Relaxed structures: IrCuZnGa

The outermost plane of Cu on both faces of a (100) film of IrCuZnGa was replaced by Li, Ag or Au. The film has 20 atoms in its cell. They relaxed, at the in-plane lattice that an earlier step gave it.

A (100) film of IrCuZnGa, about 10 Å thick, relaxed in PBEsol:
20
Lattice="7.3002 0 0 0 3.7953 0 0 0 20.5904" pbc="T T F"
Ga 1.928 0 6.301
Zn 5.322 0 6.429
Cu 0.33 1.898 6.581
Ir 3.504 1.898 6.636
Ir 7.254 0 8.306
Ga 5.475 1.898 8.277
Cu 3.606 0 8.46
Zn 1.82 1.898 8.514
Ga 1.722 0 10.295
Zn 5.513 0 10.295
Ir 3.739 1.898 10.295
Cu 7.202 1.898 10.295
Cu 3.606 0 12.13
Zn 1.82 1.898 12.077
Ir 7.254 0 12.285
Ga 5.475 1.898 12.313
Cu 0.33 1.898 14.01
Ir 3.504 1.898 13.954
Zn 5.322 0 14.162
Ga 1.928 0 14.289

A (100) film of IrCuZnGa, about 10 Å thick, relaxed in r2SCAN:
20
Lattice="7.3002 0 0 0 3.7953 0 0 0 20.5904" pbc="T T F"
Ga 1.937 0 6.25
Zn 5.308 0 6.41
Cu 0.364 1.898 6.548
Ir 3.489 1.898 6.607
Ir 7.247 0 8.279
Ga 5.473 1.898 8.255
Cu 3.601 0 8.449
Zn 1.822 1.898 8.508
Ga 1.709 0 10.295
Zn 5.517 0 10.295
Ir 3.746 1.898 10.295
Cu 7.198 1.898 10.295
Cu 3.601 0 12.141
Zn 1.822 1.898 12.083
Ir 7.247 0 12.312
Ga 5.473 1.898 12.336
Cu 0.364 1.898 14.042
Ir 3.489 1.898 13.983
Zn 5.308 0 14.18
Ga 1.937 0 14.341

A (100) film of IrCuZnGa, about 10 Å thick, with Li for the outermost Cu, relaxed in PBEsol:
20
Lattice="7.3002 0 0 0 3.7953 0 0 0 20.9888" pbc="T T F"
Li 0.053 1.898 6.485
Ga 1.991 0 6.717
Zn 5.317 0 6.675
Ir 3.608 1.898 6.856
Ir 7.285 0 8.504
Ga 5.511 1.898 8.539
Zn 1.781 1.898 8.613
Cu 3.658 0 8.698
Ga 1.758 0 10.494
Zn 5.534 0 10.494
Ir 3.676 1.898 10.494
Cu 7.277 1.898 10.494
Cu 3.658 0 12.29
Zn 1.781 1.898 12.376
Ga 5.511 1.898 12.45
Ir 7.285 0 12.485
Ir 3.608 1.898 14.133
Ga 1.991 0 14.272
Zn 5.317 0 14.314
Li 0.053 1.898 14.504

A (100) film of IrCuZnGa, about 10 Å thick, with Li for the outermost Cu, relaxed in r2SCAN:
20
Lattice="7.3002 0 0 0 3.7953 0 0 0 20.9888" pbc="T T F"
Li 0.061 1.898 6.444
Zn 5.312 0 6.65
Ga 1.992 0 6.691
Ir 3.6 1.898 6.82
Ir 7.283 0 8.481
Ga 5.508 1.898 8.513
Zn 1.787 1.898 8.602
Cu 3.658 0 8.683
Ga 1.755 0 10.494
Zn 5.538 0 10.494
Ir 3.681 1.898 10.494
Cu 7.275 1.898 10.494
Cu 3.658 0 12.305
Zn 1.787 1.898 12.387
Ir 7.283 0 12.508
Ga 5.508 1.898 12.476
Ir 3.6 1.898 14.168
Ga 1.992 0 14.298
Zn 5.312 0 14.339
Li 0.061 1.898 14.544

A (100) film of IrCuZnGa, about 10 Å thick, with Ag for the outermost Cu, relaxed in PBEsol:
20
Lattice="7.3002 0 0 0 3.7953 0 0 0 20.9888" pbc="T T F"
Ga 2.033 0 6.482
Ag 0.128 1.898 6.476
Zn 5.387 0 6.566
Ir 3.618 1.898 6.805
Cu 3.625 0 8.641
Ir 7.238 0 8.59
Zn 1.795 1.898 8.579
Ga 5.451 1.898 8.553
Ga 1.748 0 10.494
Zn 5.462 0 10.494
Ir 3.615 1.898 10.494
Cu 7.276 1.898 10.494
Cu 3.625 0 12.348
Ir 7.238 0 12.399
Zn 1.795 1.898 12.41
Ga 5.451 1.898 12.435
Ir 3.618 1.898 14.184
Zn 5.387 0 14.423
Ga 2.033 0 14.507
Ag 0.128 1.898 14.512

A (100) film of IrCuZnGa, about 10 Å thick, with Ag for the outermost Cu, relaxed in r2SCAN:
20
Lattice="7.3002 0 0 0 3.7953 0 0 0 20.9888" pbc="T T F"
Ga 2.055 0 6.428
Ag 0.149 1.898 6.417
Zn 5.387 0 6.554
Ir 3.611 1.898 6.77
Ga 5.443 1.898 8.536
Cu 3.619 0 8.626
Ir 7.226 0 8.573
Zn 1.793 1.898 8.56
Ga 1.739 0 10.494
Zn 5.46 0 10.494
Ir 3.608 1.898 10.494
Cu 7.277 1.898 10.494
Cu 3.619 0 12.363
Ir 7.226 0 12.416
Zn 1.793 1.898 12.429
Ga 5.443 1.898 12.453
Ir 3.611 1.898 14.219
Zn 5.387 0 14.435
Ga 2.055 0 14.561
Ag 0.149 1.898 14.572

A (100) film of IrCuZnGa, about 10 Å thick, with Au for the outermost Cu, relaxed in PBEsol:
20
Lattice="7.3002 0 0 0 3.7953 0 0 0 20.9888" pbc="T T F"
Ga 2.072 0 6.238
Zn 5.45 0 6.514
Au 0.263 1.898 6.52
Ir 3.595 1.898 6.793
Ga 5.415 1.898 8.542
Cu 3.59 0 8.611
Ir 7.171 0 8.619
Zn 1.792 1.898 8.592
Ga 1.719 0 10.494
Zn 5.403 0 10.494
Ir 3.58 1.898 10.494
Cu 7.25 1.898 10.494
Cu 3.59 0 12.377
Ir 7.171 0 12.37
Zn 1.792 1.898 12.396
Ga 5.415 1.898 12.447
Ir 3.595 1.898 14.196
Zn 5.45 0 14.474
Au 0.263 1.898 14.469
Ga 2.072 0 14.751

A (100) film of IrCuZnGa, about 10 Å thick, with Au for the outermost Cu, relaxed in r2SCAN:
20
Lattice="7.3002 0 0 0 3.7953 0 0 0 20.9888" pbc="T T F"
Ga 2.125 0 6.112
Zn 5.443 0 6.502
Au 0.333 1.898 6.47
Ir 3.574 1.898 6.765
Ga 5.4 1.898 8.522
Cu 3.577 0 8.601
Ir 7.142 0 8.588
Zn 1.783 1.898 8.59
Ga 1.693 0 10.494
Zn 5.397 0 10.494
Ir 3.57 1.898 10.494
Cu 7.234 1.898 10.494
Cu 3.577 0 12.388
Ir 7.142 0 12.401
Zn 1.783 1.898 12.399
Ga 5.4 1.898 12.467
Ir 3.574 1.898 14.224
Zn 5.443 0 14.487
Au 0.333 1.898 14.519
Ga 2.125 0 14.877
